Relaxed structures: Ni4Cu3Zn

Biaxial strain was applied to Ni4Cu3Zn in the (100) plane. Positive strain is tensile. Indices refer to the conventional cell of the ordered crystal (I4/mmm). On the cubic axes of the simpler crystal in which Cu and Zn aren't told apart, (100) is of the type {110}. The atoms and the rest of the lattice relaxed, so that the only stress is the imposed one.

Ni4Cu3Zn (I4/mmm), relaxed in PBEsol (VASP):
{"group": "I4/mmm", "cell": {"a": 3.964, "c": 11.183}, "sites": [["Cu", "2a", 0, 0, 0], ["Cu", "4e", 0, 0, 0.2487], ["Ni", "8g", 0, 0.5, 0.1259], ["Zn", "2b", 0, 0, 0.5]]}

Ni4Cu3Zn (I4/mmm), -0.8% biaxial strain in the (100) plane, relaxed in r2SCAN (VASP):
{"group": "Immm", "cell": {"a": 3.943, "b": 3.997, "c": 11.133}, "sites": [["Cu", "2a", 0, 0, 0], ["Cu", "4i", 0, 0, 0.2488], ["Ni", "4j", 0, 0.5, 0.1259], ["Ni", "4j", 0, 0.5, 0.3741], ["Zn", "2c", 0, 0, 0.5]]}

Ni4Cu3Zn (I4/mmm), -0.8% biaxial strain in the (100) plane, relaxed in PBEsol (VASP):
{"group": "Immm", "cell": {"a": 3.932, "b": 3.986, "c": 11.095}, "sites": [["Cu", "2a", 0, 0, 0], ["Cu", "4i", 0, 0, 0.2487], ["Ni", "4j", 0, 0.5, 0.126], ["Ni", "4j", 0, 0.5, 0.3741], ["Zn", "2c", 0, 0, 0.5]]}

Ni4Cu3Zn (I4/mmm), -1.6% biaxial strain in the (100) plane, relaxed in r2SCAN (VASP):
{"group": "Immm", "cell": {"a": 3.911, "b": 4.019, "c": 11.043}, "sites": [["Cu", "2a", 0, 0, 0], ["Cu", "4i", 0, 0, 0.2488], ["Ni", "4j", 0, 0.5, 0.1259], ["Ni", "4j", 0, 0.5, 0.3742], ["Zn", "2c", 0, 0, 0.5]]}

Ni4Cu3Zn (I4/mmm), -1.6% biaxial strain in the (100) plane, relaxed in PBEsol (VASP):
{"group": "Immm", "cell": {"a": 3.9, "b": 4.008, "c": 11.006}, "sites": [["Cu", "2a", 0, 0, 0], ["Cu", "4i", 0, 0, 0.2487], ["Ni", "4j", 0, 0.5, 0.126], ["Ni", "4j", 0, 0.5, 0.3742], ["Zn", "2c", 0, 0, 0.5]]}

Ni4Cu3Zn (I4/mmm), -2.4% biaxial strain in the (100) plane, relaxed in r2SCAN (VASP):
{"group": "Immm", "cell": {"a": 3.879, "b": 4.04, "c": 10.953}, "sites": [["Cu", "2a", 0, 0, 0], ["Cu", "4i", 0, 0, 0.2487], ["Ni", "4j", 0, 0.5, 0.1259], ["Ni", "4j", 0, 0.5, 0.3742], ["Zn", "2c", 0, 0, 0.5]]}

Ni4Cu3Zn (I4/mmm), -2.4% biaxial strain in the (100) plane, relaxed in PBEsol (VASP):
{"group": "Immm", "cell": {"a": 3.869, "b": 4.029, "c": 10.916}, "sites": [["Cu", "2a", 0, 0, 0], ["Cu", "4i", 0, 0, 0.2487], ["Ni", "4j", 0, 0.5, 0.126], ["Ni", "4j", 0, 0.5, 0.3742], ["Zn", "2c", 0, 0, 0.5]]}

Ni4Cu3Zn (I4/mmm), -2.4% biaxial strain in the (100) plane, other dimensions held, relaxed in r2SCAN (VASP):
{"group": "Immm", "cell": {"a": 3.879, "b": 3.975, "c": 10.953}, "sites": [["Cu", "2a", 0, 0, 0], ["Cu", "4i", 0, 0, 0.2488], ["Ni", "4j", 0, 0.5, 0.1259], ["Ni", "4j", 0, 0.5, 0.3742], ["Zn", "2c", 0, 0, 0.5]]}

Ni4Cu3Zn (I4/mmm), -2.4% biaxial strain in the (100) plane, other dimensions held, relaxed in PBEsol (VASP):
{"group": "Immm", "cell": {"a": 3.869, "b": 3.964, "c": 10.916}, "sites": [["Cu", "2a", 0, 0, 0], ["Cu", "4i", 0, 0, 0.2487], ["Ni", "4j", 0, 0.5, 0.1259], ["Ni", "4j", 0, 0.5, 0.3742], ["Zn", "2c", 0, 0, 0.5]]}
